Relaxed structures: HfCr2Al5

In HfCr2Al5, one Hf atom in 4 was replaced by Ti, Y or Nb. All runs used one cell of 32 atoms, in which the atoms and the lattice relaxed.

HfCr2Al5 (C2/m), relaxed in r2SCAN+rVV10:
{"group": "C2/m", "cell": {"a": 5.485, "b": 5.694, "c": 8.126, "beta": 109.16}, "sites": [["Al", "2b", 0, 0.5, 0], ["Al", "8j", 0.1109, 0.2642, 0.72], ["Cr", "4i", 0.1976, 0, 0.4865], ["Hf", "2a", 0, 0, 0]]}

HfCr2Al5 (C2/m), relaxed in HSE06:
{"group": "C2/m", "cell": {"a": 5.493, "b": 5.703, "c": 8.161, "beta": 109.13}, "sites": [["Al", "2b", 0, 0.5, 0], ["Al", "8j", 0.1097, 0.2655, 0.7172], ["Cr", "4i", 0.1912, 0, 0.4858], ["Hf", "2a", 0, 0, 0]]}

Ti substituting for Hf in HfCr2Al5 (C2/m), 1 in 4, spin-polarized, relaxed in r2SCAN:
{"group": "C2/m", "cell": {"a": 11.287, "b": 11.291, "c": 8.387, "beta": 109.66}, "sites": [["Al", "4g", 0, 0.2466, 0], ["Al", "4i", 0.2466, 0, 0], ["Al", "8j", 0.0572, 0.1239, 0.7343], ["Al", "8j", 0.0583, 0.3749, 0.7322], ["Al", "8j", 0.1905, 0.1237, 0.2665], ["Al", "8j", 0.1919, 0.3746, 0.2674], ["Cr", "4i", 0.1211, 0.5, 0.4829], ["Cr", "4i", 0.1212, 0, 0.4858], ["Cr", "8j", 0.1291, 0.2497, 0.5165], ["Hf", "2b", 0, 0.5, 0], ["Hf", "4e", 0.25, 0.25, 0], ["Ti", "2a", 0, 0, 0]]}

Ti substituting for Hf in HfCr2Al5 (C2/m), 1 in 4, spin-polarized, relaxed in PBEsol (doubtful):
{"group": "C2/m", "cell": {"a": 10.988, "b": 11.269, "c": 8.185, "beta": 109.9}, "sites": [["Al", "4g", 0, 0.2465, 0], ["Al", "4i", 0.2467, 0, 0.0023], ["Al", "8j", 0.0549, 0.1198, 0.7294], ["Al", "8j", 0.0556, 0.3791, 0.7243], ["Al", "8j", 0.1946, 0.3684, 0.2817], ["Al", "8j", 0.1948, 0.1294, 0.2827], ["Cr", "4i", 0.1308, 0, 0.4922], ["Cr", "4i", 0.1321, 0.5, 0.4878], ["Cr", "8j", 0.1065, 0.2478, 0.5136], ["Hf", "2b", 0, 0.5, 0], ["Hf", "4e", 0.25, 0.25, 0], ["Ti", "2a", 0, 0, 0]]}

Ti substituting for Hf in HfCr2Al5 (C2/m), 1 in 4, spin-polarized, relaxed in HSE06:
{"group": "C2/m", "cell": {"a": 11.347, "b": 11.346, "c": 8.475, "beta": 109.53}, "sites": [["Al", "4g", 0, 0.2464, 0], ["Al", "4i", 0.2464, 0, 0.9998], ["Al", "8j", 0.0581, 0.1237, 0.7386], ["Al", "8j", 0.0594, 0.375, 0.7365], ["Al", "8j", 0.1891, 0.1235, 0.2617], ["Al", "8j", 0.1908, 0.3748, 0.2631], ["Cr", "4i", 0.1213, 0.5, 0.484], ["Cr", "4i", 0.1214, 0, 0.4861], ["Cr", "8j", 0.1289, 0.2497, 0.5158], ["Hf", "2b", 0, 0.5, 0], ["Hf", "4e", 0.25, 0.25, 0], ["Ti", "2a", 0, 0, 0]]}

Y substituting for Hf in HfCr2Al5 (C2/m), 1 in 4, spin-polarized, relaxed in r2SCAN:
{"group": "C2/m", "cell": {"a": 11.407, "b": 11.409, "c": 8.445, "beta": 109.74}, "sites": [["Al", "4g", 0, 0.2543, 0], ["Al", "4i", 0.2457, 0.5, 0], ["Al", "8j", 0.0573, 0.375, 0.7305], ["Al", "8j", 0.0595, 0.1271, 0.7271], ["Al", "8j", 0.1926, 0.3755, 0.2699], ["Al", "8j", 0.1955, 0.1275, 0.2722], ["Cr", "4i", 0.1202, 0, 0.4794], ["Cr", "4i", 0.1208, 0.5, 0.4845], ["Cr", "8j", 0.1286, 0.2502, 0.5144], ["Hf", "2b", 0, 0.5, 0], ["Hf", "4e", 0.25, 0.25, 0], ["Y", "2a", 0, 0, 0]]}

Y substituting for Hf in HfCr2Al5 (C2/m), 1 in 4, spin-polarized, relaxed in PBEsol (doubtful):
{"group": "C2/m", "cell": {"a": 11.101, "b": 11.426, "c": 8.233, "beta": 110.3}, "sites": [["Al", "4g", 0, 0.254, 0], ["Al", "4i", 0.2467, 0.5, 0.0035], ["Al", "8j", 0.0552, 0.3799, 0.7244], ["Al", "8j", 0.0563, 0.1214, 0.7196], ["Al", "8j", 0.1957, 0.3692, 0.2863], ["Al", "8j", 0.1969, 0.1343, 0.2866], ["Cr", "4i", 0.1323, 0.5, 0.4901], ["Cr", "4i", 0.1331, 0, 0.4849], ["Cr", "8j", 0.1065, 0.2514, 0.5139], ["Hf", "2b", 0, 0.5, 0], ["Hf", "4e", 0.25, 0.25, 0], ["Y", "2a", 0, 0, 0]]}

Y substituting for Hf in HfCr2Al5 (C2/m), 1 in 4, spin-polarized, relaxed in HSE06:
{"group": "C2/m", "cell": {"a": 11.455, "b": 11.454, "c": 8.548, "beta": 109.55}, "sites": [["Al", "4g", 0, 0.2538, 0], ["Al", "4i", 0.246, 0.5, 0.9994], ["Al", "8j", 0.0583, 0.3751, 0.7349], ["Al", "8j", 0.0607, 0.127, 0.7314], ["Al", "8j", 0.1913, 0.3756, 0.2657], ["Al", "8j", 0.1943, 0.1276, 0.2676], ["Cr", "4i", 0.1204, 0, 0.4796], ["Cr", "4i", 0.1206, 0.5, 0.4849], ["Cr", "8j", 0.1286, 0.2504, 0.5139], ["Hf", "2b", 0, 0.5, 0], ["Hf", "4e", 0.25, 0.25, 0], ["Y", "2a", 0, 0, 0]]}

Nb substituting for Hf in HfCr2Al5 (C2/m), 1 in 4, spin-polarized, relaxed in r2SCAN:
{"group": "C2/m", "cell": {"a": 11.293, "b": 11.298, "c": 8.376, "beta": 109.7}, "sites": [["Al", "4g", 0, 0.2477, 0], ["Al", "4i", 0.2477, 0, 0.9999], ["Al", "8j", 0.057, 0.1242, 0.7325], ["Al", "8j", 0.0582, 0.3751, 0.7317], ["Al", "8j", 0.1913, 0.1239, 0.268], ["Al", "8j", 0.1919, 0.3748, 0.268], ["Cr", "4i", 0.121, 0, 0.4853], ["Cr", "4i", 0.121, 0.5, 0.4829], ["Cr", "8j", 0.1289, 0.2497, 0.5159], ["Hf", "2b", 0, 0.5, 0], ["Hf", "4e", 0.25, 0.25, 0], ["Nb", "2a", 0, 0, 0]]}

Nb substituting for Hf in HfCr2Al5 (C2/m), 1 in 4, spin-polarized, relaxed in PBEsol (doubtful):
{"group": "C2/m", "cell": {"a": 10.996, "b": 11.267, "c": 8.187, "beta": 109.93}, "sites": [["Al", "4g", 0, 0.2481, 0], ["Al", "4i", 0.2482, 0, 0.0021], ["Al", "8j", 0.0551, 0.1201, 0.7283], ["Al", "8j", 0.0558, 0.3791, 0.7248], ["Al", "8j", 0.1947, 0.3685, 0.2824], ["Al", "8j", 0.1948, 0.1292, 0.2835], ["Cr", "4i", 0.1303, 0, 0.4929], ["Cr", "4i", 0.131, 0.5, 0.4881], ["Cr", "8j", 0.1064, 0.2485, 0.5128], ["Hf", "2b", 0, 0.5, 0], ["Hf", "4e", 0.25, 0.25, 0], ["Nb", "2a", 0, 0, 0]]}

Nb substituting for Hf in HfCr2Al5 (C2/m), 1 in 4, spin-polarized, relaxed in r2SCAN+rVV10:
{"group": "C2/m", "cell": {"a": 11.273, "b": 11.275, "c": 8.354, "beta": 109.71}, "sites": [["Al", "4g", 0, 0.2478, 0], ["Al", "4i", 0.2478, 0, 0], ["Al", "8j", 0.057, 0.1242, 0.7323], ["Al", "8j", 0.058, 0.3751, 0.7313], ["Al", "8j", 0.1913, 0.1239, 0.2682], ["Al", "8j", 0.192, 0.3748, 0.2682], ["Cr", "4i", 0.121, 0, 0.4855], ["Cr", "4i", 0.1211, 0.5, 0.483], ["Cr", "8j", 0.129, 0.2496, 0.5159], ["Hf", "2b", 0, 0.5, 0], ["Hf", "4e", 0.25, 0.25, 0], ["Nb", "2a", 0, 0, 0]]}

Nb substituting for Hf in HfCr2Al5 (C2/m), 1 in 4, spin-polarized, relaxed in HSE06:
{"group": "C2/m", "cell": {"a": 11.339, "b": 11.336, "c": 8.478, "beta": 109.52}, "sites": [["Al", "4g", 0, 0.2475, 0], ["Al", "4i", 0.2474, 0, 0.9996], ["Al", "8j", 0.0581, 0.1241, 0.7369], ["Al", "8j", 0.0593, 0.375, 0.736], ["Al", "8j", 0.1898, 0.1237, 0.2633], ["Al", "8j", 0.1909, 0.3749, 0.2634], ["Cr", "4i", 0.1212, 0, 0.4857], ["Cr", "4i", 0.1212, 0.5, 0.4838], ["Cr", "8j", 0.1289, 0.2498, 0.5154], ["Hf", "2b", 0, 0.5, 0], ["Hf", "4e", 0.25, 0.25, 0], ["Nb", "2a", 0, 0, 0]]}
